Relaxed structures: Zn8STe7

One point defect at a time was put into Zn8STe7: Zn vacancy (site 5 of 8); Zn vacancy (site 8 of 8). The perfect cell has 48 atoms. Its lattice was held, and the atoms relaxed.

Zn8STe7 (R3m), relaxed in r2SCAN:
{"group": "R3m", "cell": {"a": 4.268, "c": 83.425}, "sites": [["S", "3a", 0, 0, 0.9689], ["Te", "3a", 0, 0, 0.0927], ["Te", "3a", 0, 0, 0.2206], ["Te", "3a", 0, 0, 0.341], ["Te", "3a", 0, 0, 0.4687], ["Te", "3a", 0, 0, 0.5965], ["Te", "3a", 0, 0, 0.7168], ["Te", "3a", 0, 0, 0.8446], ["Zn", "3a", 0, 0, 0.0611], ["Zn", "3a", 0, 0, 0.1889], ["Zn", "3a", 0, 0, 0.3093], ["Zn", "3a", 0, 0, 0.437], ["Zn", "3a", 0, 0, 0.5649], ["Zn", "3a", 0, 0, 0.6852], ["Zn", "3a", 0, 0, 0.813], ["Zn", "3a", 0, 0, 0.9409]]}

Zn8STe7 (R3m), relaxed in r2SCAN+rVV10:
{"group": "R3m", "cell": {"a": 4.247, "c": 82.944}, "sites": [["S", "3a", 0, 0, 0.969], ["Te", "3a", 0, 0, 0.0927], ["Te", "3a", 0, 0, 0.2206], ["Te", "3a", 0, 0, 0.3409], ["Te", "3a", 0, 0, 0.4687], ["Te", "3a", 0, 0, 0.5965], ["Te", "3a", 0, 0, 0.7168], ["Te", "3a", 0, 0, 0.8446], ["Zn", "3a", 0, 0, 0.0611], ["Zn", "3a", 0, 0, 0.1889], ["Zn", "3a", 0, 0, 0.3092], ["Zn", "3a", 0, 0, 0.437], ["Zn", "3a", 0, 0, 0.5649], ["Zn", "3a", 0, 0, 0.6852], ["Zn", "3a", 0, 0, 0.813], ["Zn", "3a", 0, 0, 0.9409]]}

A neutral Zn vacancy (site 5 of 8) in Zn8STe7 (R3m), 48-atom cell, relaxed in r2SCAN:
47
Lattice="6.4021 -3.6963 0 -6.4021 -3.6963 0 0 2.4642 -27.8084" pbc="T T T"
Zn -2.135 -3.696 -25.811
Zn 2.134 -3.698 -25.811
Zn 0.001 0 -25.811
S 0 -4.928 -25.208
S -2.134 -1.232 -25.208
S 2.134 -1.232 -25.208
Zn 0 -4.928 -22.87
Zn -2.134 -1.231 -22.87
Zn 2.134 -1.232 -22.87
Te -4.268 -2.463 -21.93
Te 0 -2.463 -21.93
Te 4.268 -2.463 -21.93
Zn -4.268 -2.466 -19.28
Zn 0.002 -2.462 -19.28
Zn 4.266 -2.462 -19.28
Te -2.134 -3.695 -18.357
Te 2.134 -3.695 -18.356
Te 0 0.001 -18.357
Zn -2.193 -3.729 -15.688
Zn 2.134 -3.628 -15.688
Zn 0.059 -0.033 -15.688
Te 0 -4.927 -14.807
Te -2.134 -1.231 -14.807
Te 2.134 -1.231 -14.679
Zn 0 -4.929 -12.108
Zn -2.134 -1.233 -12.108
Te -4.268 -2.612 -11.351
Te 0.129 -2.39 -11.351
Te 4.139 -2.39 -11.351
Zn -4.268 -2.457 -8.752
Zn -0.008 -2.469 -8.752
Zn 4.276 -2.469 -8.752
Te -2.137 -3.699 -7.779
Te 2.134 -3.693 -7.779
Te 0.003 -0.003 -7.779
Zn -2.13 -3.695 -5.147
Zn 2.134 -3.702 -5.147
Zn -0.004 0.001 -5.147
Te 0 -4.929 -4.21
Te -2.134 -1.233 -4.21
Te 2.134 -1.233 -4.219
Zn 0 -4.929 -1.57
Zn -2.134 -1.233 -1.57
Zn 2.134 -1.233 -1.577
Te -4.268 -2.466 -0.651
Te 0.001 -2.464 -0.651
Te 4.267 -2.464 -0.651

A neutral Zn vacancy (site 5 of 8) in Zn8STe7 (R3m), 48-atom cell, relaxed in PBEsol:
47
Lattice="6.3534 -3.6681 0 -6.3534 -3.6681 0 0 2.4454 -27.5948" pbc="T T T"
Zn -2.119 -3.668 -25.608
Zn 2.118 -3.67 -25.608
Zn 0.002 0 -25.608
S 0 -4.89 -25.016
S -2.117 -1.222 -25.016
S 2.118 -1.223 -25.014
Zn 0 -4.89 -22.689
Zn -2.118 -1.222 -22.689
Zn 2.118 -1.222 -22.686
Te -4.236 -2.443 -21.746
Te -0.001 -2.445 -21.745
Te 4.237 -2.445 -21.745
Zn -4.236 -2.445 -19.114
Zn 0 -2.445 -19.114
Zn 4.236 -2.445 -19.114
Te -2.121 -3.669 -18.19
Te 2.118 -3.664 -18.19
Te 0.003 -0.001 -18.19
Zn -2.185 -3.706 -15.542
Zn 2.118 -3.591 -15.542
Zn 0.067 -0.038 -15.542
Te 0 -4.89 -14.68
Te -2.118 -1.222 -14.68
Te 2.118 -1.222 -14.49
Zn 0 -4.891 -11.998
Zn -2.117 -1.223 -11.998
Te -4.236 -2.642 -11.298
Te 0.171 -2.347 -11.298
Te 4.065 -2.347 -11.298
Zn -4.236 -2.442 -8.714
Zn -0.004 -2.449 -8.714
Zn 4.24 -2.449 -8.714
Te -2.118 -3.669 -7.744
Te 2.118 -3.668 -7.744
Te 0.001 -0.001 -7.744
Zn -2.113 -3.665 -5.128
Zn 2.118 -3.674 -5.129
Zn -0.005 0.003 -5.128
Te 0 -4.891 -4.191
Te -2.118 -1.223 -4.191
Te 2.118 -1.223 -4.205
Zn 0 -4.892 -1.568
Zn -2.118 -1.223 -1.568
Zn 2.118 -1.223 -1.579
Te -4.236 -2.448 -0.651
Te 0.002 -2.445 -0.651
Te 4.234 -2.445 -0.651

A neutral Zn vacancy (site 5 of 8) in Zn8STe7 (R3m), 48-atom cell, relaxed in r2SCAN+rVV10:
47
Lattice="6.3701 -3.6778 0 -6.3701 -3.6778 0 0 2.4519 -27.6478" pbc="T T T"
Zn -2.125 -3.677 -25.655
Zn 2.123 -3.679 -25.655
Zn 0.001 0.001 -25.655
S 0 -4.903 -25.065
S -2.123 -1.225 -25.065
S 2.123 -1.226 -25.064
Zn 0 -4.903 -22.733
Zn -2.123 -1.225 -22.733
Zn 2.123 -1.225 -22.731
Te -0.001 -2.451 -21.795
Te 4.248 -2.451 -21.795
Te -4.247 -2.45 -21.795
Zn -4.247 -2.452 -19.158
Zn 0.001 -2.451 -19.158
Zn 4.246 -2.451 -19.158
Te -2.126 -3.678 -18.238
Te 2.123 -3.675 -18.238
Te 0.002 0 -18.238
Zn -2.186 -3.714 -15.584
Zn 2.123 -3.605 -15.584
Zn 0.063 -0.036 -15.584
Te 0 -4.903 -14.719
Te -2.123 -1.225 -14.719
Te 2.123 -1.226 -14.555
Zn 0 -4.904 -12.036
Zn -2.124 -1.226 -12.036
Te -4.247 -2.625 -11.307
Te 0.149 -2.366 -11.307
Te 4.098 -2.366 -11.307
Zn -0.005 -2.455 -8.718
Zn 4.251 -2.455 -8.718
Zn -4.247 -2.447 -8.718
Te -2.125 -3.679 -7.748
Te 2.123 -3.677 -7.748
Te 0.001 -0.001 -7.748
Zn -2.119 -3.676 -5.127
Zn 2.123 -3.684 -5.127
Zn -0.005 0.002 -5.127
Te 0 -4.904 -4.191
Te -2.123 -1.227 -4.191
Te 2.123 -1.227 -4.204
Zn 0 -4.904 -1.564
Zn -2.123 -1.227 -1.564
Zn 2.123 -1.227 -1.573
Te -4.247 -2.454 -0.647
Te 0.002 -2.452 -0.647
Te 4.245 -2.452 -0.647

A neutral Zn vacancy (site 8 of 8) in Zn8STe7 (R3m), 48-atom cell, relaxed in r2SCAN:
47
Lattice="6.4021 -3.6963 0 -6.4021 -3.6963 0 0 2.4642 -27.8084" pbc="T T T"
Zn -2.102 -3.717 -25.898
Zn 2.134 -3.664 -25.898
Zn -0.032 -0.021 -25.898
S -0.009 -4.926 -25.245
S -2.125 -1.229 -25.245
S 2.134 -1.245 -25.245
Zn -0.006 -4.926 -22.934
Zn -2.128 -1.23 -22.934
Zn 2.134 -1.241 -22.934
Te -4.268 -2.466 -21.986
Te 0 -2.465 -21.968
Te 4.268 -2.465 -21.968
Zn -4.268 -2.466 -19.356
Zn 0 -2.465 -19.342
Zn 4.268 -2.465 -19.342
Te -2.136 -3.696 -18.408
Te 2.134 -3.7 -18.408
Te 0.002 0 -18.408
Zn -2.135 -3.695 -15.769
Zn 2.134 -3.698 -15.769
Zn 0.001 0.001 -15.769
Te -0.001 -4.927 -14.839
Te -2.133 -1.231 -14.839
Te 2.134 -1.233 -14.839
Zn 0 -4.927 -12.192
Zn -2.134 -1.231 -12.192
Zn 2.134 -1.232 -12.191
Te -4.268 -2.463 -11.27
Te 0 -2.463 -11.269
Te 4.268 -2.463 -11.269
Zn -4.268 -2.464 -8.612
Zn 0.002 -2.461 -8.612
Zn 4.266 -2.461 -8.612
Te -2.134 -3.694 -7.7
Te 2.134 -3.694 -7.699
Te 0 0.002 -7.7
Zn -2.193 -3.728 -5.027
Zn 2.134 -3.627 -5.025
Zn 0.059 -0.032 -5.027
Te 0 -4.926 -4.155
Te -2.134 -1.23 -4.155
Te 2.134 -1.229 -4.024
Zn -0.001 -4.93 -1.458
Zn -2.133 -1.234 -1.458
Te -4.268 -2.619 -0.706
Te 0.136 -2.387 -0.705
Te 4.132 -2.387 -0.705

A neutral Zn vacancy (site 8 of 8) in Zn8STe7 (R3m), 48-atom cell, relaxed in PBEsol:
47
Lattice="6.3534 -3.6681 0 -6.3534 -3.6681 0 0 2.4454 -27.5948" pbc="T T T"
Zn -2.094 -3.684 -25.726
Zn 2.118 -3.643 -25.726
Zn -0.024 -0.016 -25.726
S -0.011 -4.886 -25.083
S -2.107 -1.218 -25.083
S 2.118 -1.238 -25.084
Zn -0.007 -4.888 -22.783
Zn -2.11 -1.22 -22.783
Zn 2.118 -1.232 -22.783
Te -4.236 -2.446 -21.835
Te 0 -2.446 -21.814
Te 4.236 -2.446 -21.814
Zn -4.236 -2.446 -19.221
Zn 0 -2.446 -19.205
Zn 4.236 -2.446 -19.205
Te -2.12 -3.667 -18.271
Te 2.118 -3.671 -18.271
Te 0.003 0.001 -18.271
Zn -2.12 -3.668 -15.648
Zn 2.118 -3.669 -15.648
Zn 0.002 0 -15.648
Te -0.001 -4.89 -14.719
Te -2.117 -1.222 -14.719
Te 2.118 -1.224 -14.716
Zn 0 -4.89 -12.089
Zn -2.117 -1.222 -12.089
Zn 2.118 -1.222 -12.084
Te -4.236 -2.443 -11.165
Te -0.002 -2.445 -11.164
Te 4.237 -2.445 -11.164
Zn -4.236 -2.443 -8.526
Zn -0.001 -2.444 -8.525
Zn 4.236 -2.444 -8.525
Te -2.122 -3.668 -7.614
Te 2.118 -3.662 -7.613
Te 0.004 0 -7.614
Zn -2.186 -3.705 -4.961
Zn 2.118 -3.588 -4.96
Zn 0.068 -0.037 -4.961
Te 0 -4.889 -4.111
Te -2.117 -1.221 -4.111
Te 2.118 -1.22 -3.911
Zn -0.001 -4.892 -1.435
Zn -2.117 -1.224 -1.435
Te -4.236 -2.648 -0.735
Te 0.176 -2.345 -0.734
Te 4.059 -2.345 -0.734

A neutral Zn vacancy (site 8 of 8) in Zn8STe7 (R3m), 48-atom cell, relaxed in r2SCAN+rVV10:
47
Lattice="6.3701 -3.6778 0 -6.3701 -3.6778 0 0 2.4519 -27.6478" pbc="T T T"
Zn -2.101 -3.693 -25.759
Zn 2.123 -3.655 -25.76
Zn -0.023 -0.015 -25.759
S -0.01 -4.9 -25.119
S -2.113 -1.222 -25.119
S 2.123 -1.24 -25.119
Zn -0.007 -4.901 -22.812
Zn -2.117 -1.224 -22.812
Zn 2.123 -1.235 -22.812
Te -4.247 -2.453 -21.87
Te 0 -2.453 -21.851
Te 4.247 -2.453 -21.851
Zn -4.247 -2.453 -19.251
Zn 0 -2.453 -19.236
Zn 4.247 -2.453 -19.236
Te -2.126 -3.677 -18.304
Te 2.123 -3.681 -18.304
Te 0.002 0 -18.304
Zn -2.125 -3.677 -15.678
Zn 2.123 -3.679 -15.678
Zn 0.002 0.001 -15.678
Te -0.001 -4.903 -14.749
Te -2.122 -1.225 -14.749
Te 2.123 -1.227 -14.748
Zn 0 -4.902 -12.116
Zn -2.123 -1.225 -12.116
Zn 2.123 -1.225 -12.113
Te -0.001 -2.451 -11.193
Te 4.248 -2.451 -11.193
Te -4.247 -2.45 -11.194
Zn -4.247 -2.45 -8.551
Zn 0.001 -2.449 -8.55
Zn 4.246 -2.449 -8.55
Te -2.126 -3.677 -7.641
Te 2.123 -3.672 -7.641
Te 0.003 0.001 -7.641
Zn -2.187 -3.712 -4.983
Zn 2.123 -3.603 -4.983
Zn 0.063 -0.035 -4.983
Te 0 -4.902 -4.128
Te -2.123 -1.224 -4.128
Te 2.123 -1.224 -3.958
Zn 0 -4.905 -1.449
Zn -2.123 -1.227 -1.449
Te -4.247 -2.631 -0.721
Te 0.154 -2.364 -0.721
Te 4.092 -2.364 -0.721
